Computed properties of MnFe5GeGa (Amm2)

This crystal was modelled from Mn6GeSi (Amm2) by replacing Si by Ga, then replacing 83.3% of the Mn by Fe in an ordered pattern.

We optimised the atoms and lattice with plane-wave PBEsol in our DFT code, keeping the symmetry. For comparison we relaxed it with the hybrid HSE06 (our DFT code) and the machine-learned potential SevenNet-0.

Computing times, on virtual CPUs of a shared AMD EPYC server
Method | k-points | One run
PBEsol (our DFT code) | 9×8×8 | 3.1 min on 1 CPU
r2SCAN (VASP) | 9×8×8 | not given
HSEsol (our DFT code) | 7×7×7 | 3.4 min on 12 CPUs
HSE06 (our DFT code) | 7×7×7 | 4.6 min on 12 CPUs
SevenNet-0 | n/a | under 1 s on 1 CPU
One run is the wall time to compute the 8-atom cell from scratch, at fixed geometry with those k-points, plus any analysis of its bands, orbitals and charges, which differs between methods.

The formation energy's elemental references include antiferromagnetic fcc Mn. HSE06 tends to make a metal's bands too wide and its moments too large, so a GGA is often nearer to measurement. The density of states is a broadened average over interpolated bands, and can be 20% or more from the value at the Fermi level itself. Bulk MnFe5GeGa was computed with parallel spins. At its relaxed geometry under PBEsol, the lower of two antiparallel starts ends about 50 meV per magnetic atom higher, and no other order was tried.

The crystal is orthorhombic (Amm2). Its primitive cell in extended XYZ format, in Å:
8
Lattice="4.0948 0 0 0 2.5396 4.3969 0 -2.5396 4.3969" pbc="T T T"
Ga 2.047 0 1.865
Fe 0 0 0.345
Fe 0 -1.317 2.623
Fe 0 1.317 2.623
Fe 2.047 -1.304 4.036
Fe 2.047 1.304 4.036
Mn 2.047 0 6.339
Ge 0 0 4.799

Property | PBEsol | HSE06 | SevenNet-0
Formation energy (eV/atom) | −0.119 | n/a | −0.148
Spin moment per atom (μB) | 1.42 | 2.33 | n/a
Volume per atom (Å³) | 11.43 | n/a | 11.96
Bulk modulus (GPa) | n/a | n/a | 96
Density of states within 0.4 eV of E_F (states/eV per atom) | 0.89 | 0.33 | n/a

It has no band gap in PBEsol, and the states at the Fermi level are mainly Fe d. It has none in HSEsol or HSE06 either.

At 0 K, SevenNet-0 finds no imaginary vibration in a supercell of 64 atoms. Its PBEsol energy of mixing from Mn6GeGa and Fe6GeGa in the Amm2 structure is +3 meV/atom.